Relaxed structures: Pt8GeSi3

One point defect at a time was put into Pt8GeSi3: Si vacancy (site 2 of 2); Ge-on-Si antisite (site 2 of 2); Ge-on-Pt antisite (next to 2 Ge, 6 Pt and 2 Si). The perfect cell has 24 atoms. Its lattice was held, and the atoms relaxed.

Pt8GeSi3 (C2/m), relaxed in PBEsol (VASP):
{"group": "C2/m", "cell": {"a": 8.21, "b": 11.131, "c": 4.106, "beta": 94.7}, "sites": [["Ge", "2b", 0, 0.5, 0], ["Pt", "4h", 0, 0.1242, 0.5], ["Pt", "4h", 0, 0.3715, 0.5], ["Pt", "8j", 0.2443, 0.1262, 0.0042], ["Si", "2a", 0, 0, 0], ["Si", "4f", 0.25, 0.25, 0.5]]}

A neutral Si vacancy (site 2 of 2) in Pt8GeSi3 (C2/m), 24-atom cell, relaxed in r2SCAN (VASP):
23
Lattice="-3.8117 -5.5908 -4.0869 -3.8117 5.5908 -4.0869 8.2397 0 -0.0438" pbc="T T T"
Pt 0.462 -1.389 -6.165
Pt 0.481 1.405 -6.159
Pt -3.662 -1.438 -6.14
Pt -3.69 1.461 -6.141
Pt 2.418 4.157 -4.168
Pt 2.42 -4.18 -4.141
Pt -1.702 -1.428 -4.096
Pt 2.32 -1.414 -4.104
Ge -3.812 0 -4.087
Si 0.308 0 -4.109
Pt -1.704 1.414 -4.114
Pt 2.318 1.428 -4.122
Pt -1.803 4.18 -4.076
Pt -1.802 -4.157 -4.05
Si 2.214 -2.795 -2.065
Pt 4.307 -1.461 -2.077
Pt 0.135 -1.405 -2.059
Pt 0.154 1.389 -2.053
Pt 4.278 1.438 -2.077
Si 2.214 2.795 -2.065
Si -1.906 2.795 -2.043
Si 0 0 0
Ge 4.12 0 -0.022

A neutral Si vacancy (site 2 of 2) in Pt8GeSi3 (C2/m), 24-atom cell, relaxed in PBEsol (VASP):
23
Lattice="-3.7942 -5.5657 -4.0685 -3.7942 5.5657 -4.0685 8.2101 0 -0.0512" pbc="T T T"
Pt -3.641 -1.43 -6.115
Pt 0.463 -1.383 -6.141
Pt 0.493 1.402 -6.14
Pt -3.684 1.458 -6.111
Pt 2.416 4.135 -4.164
Pt 2.412 -4.162 -4.126
Pt -1.697 -1.425 -4.069
Pt 2.316 -1.407 -4.089
Ge -3.794 0 -4.069
Si 0.311 0 -4.094
Pt -1.694 1.407 -4.099
Pt 2.319 1.425 -4.119
Pt -1.791 4.162 -4.062
Pt -1.795 -4.135 -4.024
Si 2.208 -2.783 -2.06
Pt 4.305 -1.458 -2.077
Pt 4.263 1.43 -2.073
Si 2.208 2.783 -2.06
Pt 0.129 -1.402 -2.048
Pt 0.158 1.383 -2.047
Si -1.897 2.783 -2.034
Si 0 0 0
Ge 4.105 0 -0.026

A neutral Ge-on-Si antisite (site 2 of 2) in Pt8GeSi3 (C2/m), 24-atom cell, relaxed in r2SCAN (VASP):
24
Lattice="-3.8117 -5.5908 -4.0869 -3.8117 5.5908 -4.0869 8.2397 0 -0.0438" pbc="T T T"
Pt 0.475 -1.392 -6.168
Pt -3.609 1.42 -6.156
Pt 0.424 1.372 -6.151
Pt -3.666 -1.44 -6.138
Pt -1.684 -1.395 -4.157
Pt -1.787 -4.196 -4.123
Pt 2.421 -4.176 -4.146
Pt 2.324 -1.415 -4.113
Ge -3.812 0 -4.087
Si 0.308 0 -4.109
Pt -1.708 1.415 -4.104
Pt 2.3 1.395 -4.061
Pt -1.804 4.176 -4.071
Pt 2.403 4.196 -4.095
Si 2.214 -2.795 -2.065
Pt 0.192 -1.372 -2.067
Pt 4.225 -1.42 -2.061
Pt 4.282 1.44 -2.08
Si 2.214 2.795 -2.065
Ge -1.906 -2.795 -2.043
Pt 0.141 1.392 -2.05
Si -1.906 2.795 -2.043
Si 0 0 0
Ge 4.12 0 -0.022

A neutral Ge-on-Si antisite (site 2 of 2) in Pt8GeSi3 (C2/m), 24-atom cell, relaxed in PBEsol (VASP):
24
Lattice="-3.7942 -5.5657 -4.0685 -3.7942 5.5657 -4.0685 8.2101 0 -0.0512" pbc="T T T"
Pt -3.646 -1.433 -6.113
Pt 0.478 -1.386 -6.145
Pt -3.592 1.413 -6.13
Pt 0.429 1.367 -6.129
Pt -1.775 -4.177 -4.106
Pt 2.414 -4.158 -4.132
Pt -1.676 -1.389 -4.139
Pt 2.321 -1.408 -4.1
Ge -3.794 0 -4.069
Si 0.311 0 -4.094
Pt -1.699 1.408 -4.088
Pt -1.793 4.158 -4.056
Pt 2.397 4.177 -4.082
Pt 2.298 1.389 -4.05
Si 2.208 -2.783 -2.06
Pt 0.193 -1.367 -2.059
Pt 4.213 -1.413 -2.058
Pt 4.268 1.433 -2.076
Si 2.208 2.783 -2.06
Ge -1.897 -2.783 -2.034
Pt 0.143 1.386 -2.043
Si -1.897 2.783 -2.034
Si 0 0 0
Ge 4.105 0 -0.026

A neutral Ge-on-Pt antisite (next to 2 Ge, 6 Pt and 2 Si) in Pt8GeSi3 (C2/m), 24-atom cell, relaxed in r2SCAN (VASP):
24
Lattice="-3.8117 -5.5908 -4.0869 -3.8117 5.5908 -4.0869 8.2397 0 -0.0438" pbc="T T T"
Pt 0.462 -1.383 -6.163
Pt 0.462 1.393 -6.163
Ge -3.658 -1.52 -6.141
Pt -3.658 1.491 -6.141
Pt -1.687 -1.416 -4.162
Ge 0.302 -5.581 -4.104
Si 4.419 -5.576 -4.134
Pt -1.813 -4.177 -4.066
Pt 2.409 -4.187 -4.113
Pt 2.315 -1.419 -4.103
Ge -3.805 0.009 -4.092
Si 0.317 0.015 -4.105
Pt -1.69 1.414 -4.13
Pt 2.327 1.404 -4.126
Pt 2.421 4.171 -4.137
Pt -1.816 4.175 -4.033
Si -1.906 -2.766 -2.057
Si 2.214 -2.766 -2.051
Pt 4.274 -1.443 -2.076
Pt 0.154 -1.334 -2.054
Pt 4.274 1.395 -2.076
Pt 0.154 1.452 -2.054
Si 2.304 2.734 -2.073
Si 6.244 2.734 -2.08

A neutral Ge-on-Pt antisite (next to 2 Ge, 6 Pt and 2 Si) in Pt8GeSi3 (C2/m), 24-atom cell, relaxed in PBEsol (VASP):
24
Lattice="-3.7942 -5.5657 -4.0685 -3.7942 5.5657 -4.0685 8.2101 0 -0.0512" pbc="T T T"
Ge -3.639 -1.503 -6.116
Pt 0.466 -1.377 -6.141
Pt 0.466 1.387 -6.141
Pt -3.639 1.477 -6.116
Ge 0.298 -5.554 -4.096
Si 4.401 -5.552 -4.124
Pt 2.399 -4.166 -4.098
Pt -1.674 -1.409 -4.145
Pt 2.317 -1.411 -4.094
Ge -3.781 0.012 -4.067
Si 0.325 0.014 -4.09
Pt -1.676 1.407 -4.116
Pt 2.327 1.4 -4.116
Pt 2.41 4.154 -4.12
Pt -1.808 -4.159 -4.047
Pt -1.81 4.157 -4.018
Pt 4.26 -1.436 -2.073
Pt 4.26 1.389 -2.073
Si 2.295 2.719 -2.066
Si 6.226 2.719 -2.08
Si -1.896 -2.752 -2.047
Si 2.207 -2.752 -2.047
Pt 0.155 -1.335 -2.047
Pt 0.155 1.439 -2.047
